Relaxed structures: AsS

One point defect at a time was put into AsS: S interstitial; As interstitial. The perfect cell has 32 atoms. Its lattice was held, and the atoms relaxed.

AsS (P212121), relaxed in rVV10:
{"group": "P2_12_12_1", "cell": {"a": 5.633, "b": 8.262, "c": 9.299}, "sites": [["As", "4a", 0.1342, 0.2056, 0.2092], ["As", "4a", 0.2188, 0.201, 0.7333], ["S", "4a", 0.2056, 0.5974, 0.394], ["S", "4a", 0.2335, 0.021, 0.3871]]}

A neutral S interstitial in AsS (P212121), 32-atom cell, relaxed in rVV10:
33
Lattice="-5.633 8.2616 0 -5.633 -8.2616 0 5.633 0 9.2988" pbc="T T T"
S -6.809 0.701 0.877
S -6.611 4.272 0.893
S -1.446 0.732 0.955
S -7.123 -4.002 1.061
As -4.041 -1.936 1.812
As -5.173 -6.598 1.876
As -7.821 2.513 1.963
As -4.969 1.542 2.105
As -4.043 6.687 2.153
As -1.859 2.405 2.456
As -6.32 -2.559 2.679
As -0.675 -2.551 2.67
S -4.054 -0.194 3.339
S -4.349 -3.549 3.413
S 1.157 0.24 3.565
S -4.342 4.985 3.637
S -6.432 2.183 3.781
S -7.318 -0.797 5.517
S -1.461 3.951 5.625
S -1.664 -0.656 5.802
S -1.331 -3.976 6.054
As 2.037 -1.664 6.493
As -3.654 -1.557 6.575
As 1.369 1.763 6.74
As -4.446 1.842 6.858
As -1.262 5.817 7.03
As -2.012 2.408 7.27
As -1.973 -5.687 7.479
As -1.42 -2.173 7.501
S 1.529 -0.107 8.136
S -4.323 -0.042 8.204
S 1.657 3.33 8.358
S -3.795 3.41 8.384

A neutral As interstitial in AsS (P212121), 32-atom cell, spin-polarized, relaxed in rVV10:
33
Lattice="-5.633 8.2616 0 -5.633 -8.2616 0 5.633 0 9.2988" pbc="T T T"
S -6.812 0.969 0.847
S -7.011 4.476 1.016
S -1.189 0.666 1.232
S -6.828 -4.125 1.292
As -4.71 -6.696 1.553
As -3.97 6.144 1.655
As -4.927 1.801 1.945
As -4.071 -1.538 2.184
As -7.275 2.634 2.378
As -0.576 -2.357 2.719
As -6.304 -2.507 2.843
As -1.105 2.332 2.797
As -8.981 -0.034 3.022
S -4.328 4.748 3.444
S -4.515 0.265 3.624
S -4.277 -3.213 3.711
S 0.654 -0.131 4.616
S -2.08 -0.914 5.554
S -1.548 4.087 5.676
S -1.495 -4.336 5.787
S -1.73 7.506 5.801
As 1.705 -1.453 6.262
As -4.349 1.685 6.738
As -3.799 -1.857 6.759
As 1.216 1.935 6.874
As -1.313 -2.418 7.086
As -1.071 5.787 7.14
As -2.043 2.523 7.335
As -2.026 -5.854 7.472
S 1.143 -0.086 8.05
S 1.64 -4.859 8.191
S -4.285 -0.137 8.238
S 1.812 3.393 8.542
